Relaxed structures: Te

Shear strain was applied to pure Te between [0001] and [1-100]. The strain is the decrease of the right angle between them, in hundredths of a radian. Only the atoms relaxed in the strained cells.

Te (P3121), relaxed in optB88-vdW (VASP):
{"group": "P3_121", "cell": {"a": 4.476, "c": 5.999}, "sites": [["Te", "3a", 0, 0.2742, "2/3"]]}

Te (P3121), relaxed in HSE03 (VASP):
{"group": "P3_121", "cell": {"a": 4.606, "c": 5.837}, "sites": [["Te", "3a", 0, 0.2539, "2/3"]]}

Te (P3121), +1.5% shear strain between [0001] and [1-100], relaxed in HSE06 (our DFT code):
{"group": "C2", "cell": {"a": 8.081, "b": 4.665, "c": 5.804, "beta": 90.86}, "sites": [["Te", "2a", 0, 0.2483, 0], ["Te", "4c", 0.1253, 0.8758, 0.6681]]}

Te (P3121), +1.5% shear strain between [0001] and [1-100], relaxed in PBEsol (our DFT code) (doubtful: it relaxed to a cell whose proportions differ from the given one's by over 8%):
{"group": "C2", "cell": {"a": 7.486, "b": 4.322, "c": 5.95, "beta": 90.86}, "sites": [["Te", "2a", 0, 0.281, 0], ["Te", "4c", 0.1429, 0.8595, 0.6679]]}

Te (P3121), +1.5% shear strain between [0001] and [1-100], relaxed in r2SCAN (our DFT code):
{"group": "C2", "cell": {"a": 8.011, "b": 4.625, "c": 5.903, "beta": 90.86}, "sites": [["Te", "2a", 0, 0.2513, 0], ["Te", "4c", 0.1276, 0.8743, 0.6683]]}

Te (P3121), +1.5% shear strain between [0001] and [1-100], relaxed in optB88-vdW (VASP):
{"group": "C2", "cell": {"a": 7.753, "b": 4.476, "c": 6.0, "beta": 90.86}, "sites": [["Te", "2a", 0, 0.2719, 0], ["Te", "4c", 0.138, 0.864, 0.6679]]}

Te (P3121), +1.5% shear strain between [0001] and [1-100], relaxed in vdW-DF3-opt1 (Quantum ESPRESSO) (doubtful: it relaxed to a cell whose proportions differ from the given one's by over 8%):
{"group": "C2", "cell": {"a": 7.545, "b": 4.356, "c": 5.97, "beta": 90.86}, "sites": [["Te", "2a", 0, 0.2834, 0], ["Te", "4c", 0.1439, 0.8583, 0.6678]]}

Te (P3121), +1.5% shear strain between [0001] and [1-100], relaxed in HSE03 (VASP):
{"group": "C2", "cell": {"a": 7.985, "b": 4.61, "c": 5.835, "beta": 90.86}, "sites": [["Te", "2a", 0, 0.2525, 0], ["Te", "4c", 0.1276, 0.8737, 0.6681]]}

Te (P3121), +1.5% shear strain between [0001] and [1-100], relaxed in LDA (CP2K) (doubtful: it relaxed to a cell whose proportions differ from the given one's by over 8%):
{"group": "C2", "cell": {"a": 7.516, "b": 4.339, "c": 5.914, "beta": 90.86}, "sites": [["Te", "2a", 0, 0.2856, 0], ["Te", "4c", 0.1449, 0.8572, 0.6677]]}

Te (P3121), +3% shear strain between [0001] and [1-100], relaxed in HSE06 (our DFT code):
{"group": "C2", "cell": {"a": 8.081, "b": 4.665, "c": 5.805, "beta": 91.73}, "sites": [["Te", "2a", 0, 0.2466, 0], ["Te", "4c", 0.1261, 0.8767, 0.6699]]}

Te (P3121), +3% shear strain between [0001] and [1-100], relaxed in PBEsol (our DFT code) (doubtful: it relaxed to a cell whose proportions differ from the given one's by over 8%):
{"group": "C2", "cell": {"a": 7.487, "b": 4.322, "c": 5.951, "beta": 91.72}, "sites": [["Te", "2a", 0, 0.2786, 0], ["Te", "4c", 0.1437, 0.8607, 0.6691]]}

Te (P3121), +3% shear strain between [0001] and [1-100], relaxed in r2SCAN (our DFT code):
{"group": "C2", "cell": {"a": 8.012, "b": 4.625, "c": 5.903, "beta": 91.72}, "sites": [["Te", "2a", 0, 0.2495, 0], ["Te", "4c", 0.1284, 0.8753, 0.6699]]}

Te (P3121), +3% shear strain between [0001] and [1-100], relaxed in optB88-vdW (VASP):
{"group": "C2", "cell": {"a": 7.754, "b": 4.476, "c": 6.0, "beta": 91.72}, "sites": [["Te", "2a", 0, 0.2697, 0], ["Te", "4c", 0.139, 0.8652, 0.6693]]}

Te (P3121), +3% shear strain between [0001] and [1-100], relaxed in vdW-DF3-opt1 (Quantum ESPRESSO) (doubtful: it relaxed to a cell whose proportions differ from the given one's by over 8%):
{"group": "C2", "cell": {"a": 7.546, "b": 4.356, "c": 5.971, "beta": 91.72}, "sites": [["Te", "2a", 0, 0.281, 0], ["Te", "4c", 0.1448, 0.8595, 0.6689]]}

Te (P3121), +3% shear strain between [0001] and [1-100], relaxed in HSE03 (VASP):
{"group": "C2", "cell": {"a": 7.985, "b": 4.61, "c": 5.836, "beta": 91.73}, "sites": [["Te", "2a", 0, 0.2505, 0], ["Te", "4c", 0.1285, 0.8747, 0.6697]]}

Te (P3121), +3% shear strain between [0001] and [1-100], relaxed in LDA (CP2K) (doubtful: it relaxed to a cell whose proportions differ from the given one's by over 8%):
{"group": "C2", "cell": {"a": 7.516, "b": 4.339, "c": 5.915, "beta": 91.72}, "sites": [["Te", "2a", 0, 0.2834, 0], ["Te", "4c", 0.1458, 0.8583, 0.6689]]}

Te (P3121), +4.5% shear strain between [0001] and [1-100], relaxed in HSE06 (our DFT code):
{"group": "C2", "cell": {"a": 8.082, "b": 4.665, "c": 5.806, "beta": 92.59}, "sites": [["Te", "2a", 0, 0.2446, 0], ["Te", "4c", 0.127, 0.8777, 0.6716]]}

Te (P3121), +4.5% shear strain between [0001] and [1-100], relaxed in PBEsol (our DFT code) (doubtful: it relaxed to a cell whose proportions differ from the given one's by over 8%):
{"group": "C2", "cell": {"a": 7.488, "b": 4.322, "c": 5.952, "beta": 92.58}, "sites": [["Te", "2a", 0, 0.2761, 0], ["Te", "4c", 0.1444, 0.862, 0.6704]]}

Te (P3121), +4.5% shear strain between [0001] and [1-100], relaxed in r2SCAN (our DFT code):
{"group": "C2", "cell": {"a": 8.013, "b": 4.625, "c": 5.904, "beta": 92.59}, "sites": [["Te", "2a", 0, 0.2476, 0], ["Te", "4c", 0.129, 0.8762, 0.6715]]}

Te (P3121), +4.5% shear strain between [0001] and [1-100], relaxed in optB88-vdW (VASP):
{"group": "C2", "cell": {"a": 7.755, "b": 4.476, "c": 6.001, "beta": 92.58}, "sites": [["Te", "2a", 0, 0.2676, 0], ["Te", "4c", 0.1398, 0.8662, 0.6708]]}

Te (P3121), +4.5% shear strain between [0001] and [1-100], relaxed in vdW-DF3-opt1 (Quantum ESPRESSO) (doubtful: it relaxed to a cell whose proportions differ from the given one's by over 8%):
{"group": "C2", "cell": {"a": 7.547, "b": 4.356, "c": 5.972, "beta": 92.58}, "sites": [["Te", "2a", 0, 0.2785, 0], ["Te", "4c", 0.1456, 0.8607, 0.6701]]}

Te (P3121), +4.5% shear strain between [0001] and [1-100], relaxed in HSE03 (VASP):
{"group": "C2", "cell": {"a": 7.986, "b": 4.61, "c": 5.837, "beta": 92.59}, "sites": [["Te", "2a", 0, 0.2484, 0], ["Te", "4c", 0.1293, 0.8758, 0.6715]]}

Te (P3121), +4.5% shear strain between [0001] and [1-100], relaxed in LDA (CP2K) (doubtful: it relaxed to a cell whose proportions differ from the given one's by over 8%):
{"group": "C2", "cell": {"a": 7.517, "b": 4.339, "c": 5.916, "beta": 92.58}, "sites": [["Te", "2a", 0, 0.2811, 0], ["Te", "4c", 0.1465, 0.8595, 0.67]]}
